Crystal record: YTaN2O (P4mm)

YTaN2O was built from LaTaN2O (P4mm) by replacing La by Y.

Structure relaxed by HSE06 in our DFT code. Also run on that structure: RPA@r2SCAN (VASP). Relaxed separately: r2SCAN (our DFT code).

Computing times, on virtual CPUs of a shared AMD EPYC server
Method | k-points | One run
HSE06 (our DFT code) | 6×6×6 | 60 s on 1 CPU
HSE06 (VASP) | 4×4×4 | not given
r2SCAN (our DFT code) | 6×6×6 | 22 s on 1 CPU
rSCAN (Quantum ESPRESSO) | 6×6×6 | not given
HSE12 (VASP) | 4×4×3 | not given
RPA@r2SCAN (VASP) | n/a | not given
One run is the wall time to compute the 5-atom cell from scratch, at fixed geometry with those k-points, plus any analysis of its bands, orbitals and charges, which differs between methods. Semilocal runs correct the energies, forces and stresses of HSE06 (VASP) for a coarse k-mesh, and a single run's time leaves them out. The RPA's time for a cell covers about twenty starts of its program, on the primitive cell and several k-meshes, which count as one run.

A machine-learned potential finds that this structure, once disturbed, distorts and gains at least 45 meV per atom. The RPA's numerical error is about 5 meV per atom in a crystal with a clear gap and 15 in one without, or at times three times that, so it doesn't resolve smaller differences.

data_YTaN2O
_symmetry_space_group_name_H-M 'P4mm'
_symmetry_Int_Tables_number 99
_cell_length_a 3.894
_cell_length_b 3.894
_cell_length_c 4.617
_cell_angle_alpha 90
_cell_angle_beta 90
_cell_angle_gamma 90
loop_
_atom_site_label
_atom_site_fract_x
_atom_site_fract_y
_atom_site_fract_z
N1 0 0.5 0.3369
O1 0.5 0.5 0.8594
Y1 0 0 0.0802
Ta1 0.5 0.5 0.4577

Y has 4 N at 2.28 Å; Ta has 4 N at 2.03 and 1 O at 1.85 Å.

Band gap (eV): HSE06 gives 2.40, r2SCAN gives 1.55
Formation energy (eV/atom): HSE06 gives −1.941, r2SCAN gives −2.084, RPA@r2SCAN gives −1.937
Volume per atom (Å³): HSE06 gives 14.00, r2SCAN gives 13.61
Harmonic-mean electron mass (m_e): r2SCAN gives 0.270

In HSE06 the gap is indirect; the conduction edge is mainly Ta d. LDA in the program VASP disagrees on the band gap, giving 0.78 eV. Local-orbital WC in the program SIESTA disagrees on the band gap, giving 0.86 eV.

At 0 K, LDA in the program VASP finds no imaginary vibration at the zone centre, though BEEF-vdW in the program VASP finds it unstable against strain.